Relaxed structures: AuFeTe2

Films of AuFeTe2 with (10-10) faces were cut to different thicknesses. Each has the bulk's composition, and bare surfaces. Indices refer to the conventional cell of the ordered crystal (P-3m1). The in-plane lattice was held at the bulk's, and all atoms relaxed.

AuFeTe2 (P-3m1), relaxed in PBEsol (Quantum ESPRESSO) (doubtful):
{"group": "P-3m1", "cell": {"a": 4.154, "c": 5.475}, "sites": [["Au", "1a", 0, 0, 0], ["Fe", "1b", 0, 0, 0.5], ["Te", "2d", "1/3", "2/3", 0.6983]]}

The (10-10) surface of AuFeTe2 (P-3m1), 3.6 Å film, relaxed in PBEsol (Quantum ESPRESSO) (doubtful):
4
Lattice="5.4747 0 0 0 4.154 0 0 0 15.3838" pbc="T T F"
Te 3.824 0 6.644
Au 0 2.077 7.692
Fe 2.737 2.077 7.692
Te 1.65 0 8.74

The (10-10) surface of AuFeTe2 (P-3m1), 7.2 Å film, relaxed in PBEsol (Quantum ESPRESSO) (doubtful):
8
Lattice="5.4747 0 0 0 4.154 0 0 0 18.9595" pbc="T T F"
Te 3.782 0 6.593
Au 0.044 2.077 7.59
Fe 2.81 2.077 7.879
Te 1.583 0 8.806
Te 3.892 2.077 10.153
Fe 2.664 0 11.081
Au 5.431 0 11.37
Te 1.693 2.077 12.366

The (10-10) surface of AuFeTe2 (P-3m1), 10.7 Å film, relaxed in PBEsol (Quantum ESPRESSO) (doubtful):
12
Lattice="5.4747 0 0 0 4.154 0 0 0 22.5352" pbc="T T F"
Te 3.67 0 6.58
Au 0.003 2.077 7.573
Fe 2.716 2.077 7.819
Te 1.561 0 8.873
Te 3.805 2.077 10.095
Au 0 0 11.268
Fe 2.737 0 11.268
Te 1.67 2.077 12.441
Te 3.914 0 13.662
Fe 2.759 2.077 14.716
Au 5.471 2.077 14.962
Te 1.804 0 15.955

The (10-10) surface of AuFeTe2 (P-3m1), 14.3 Å film, relaxed in PBEsol (Quantum ESPRESSO) (doubtful):
16
Lattice="5.4747 0 0 0 4.154 0 0 0 26.1109" pbc="T T F"
Te 3.736 0 6.577
Au 0.053 2.077 7.559
Fe 2.785 2.077 7.797
Te 1.586 0 8.844
Te 3.79 2.077 10.106
Au 5.473 0 11.211
Fe 2.732 0 11.261
Te 1.628 2.077 12.466
Te 3.847 0 13.645
Au 0.002 2.077 14.9
Fe 2.743 2.077 14.85
Te 1.685 0 16.005
Te 3.889 2.077 17.267
Fe 2.69 0 18.314
Au 5.422 0 18.552
Te 1.739 2.077 19.534
